Relaxed structures: SnPbSi4CGe5

In SnPbSi4CGe5, every Pb atom was replaced by Zr, Hf or Ta. Each began in the structure of SnPbSi4CGe5, and the atoms and the lattice relaxed within its symmetry.

SnPbSi4CGe5 (R3), relaxed in PBEsol (GPAW):
{"group": "R3", "cell": {"a": 6.714, "c": 19.613}, "sites": [["C", "3a", 0, 0, 0.1779], ["Ge", "3a", 0, 0, 0.5164], ["Ge", "3a", 0, 0, 0.8248], ["Ge", "9b", 0.0017, 0.3483, 0.3251], ["Pb", "3a", 0, 0, 0.3831], ["Si", "3a", 0, 0, 0.6997], ["Si", "9b", 0.0553, 0.3763, 0.8708], ["Sn", "3a", 0, 0, 0.0603]]}
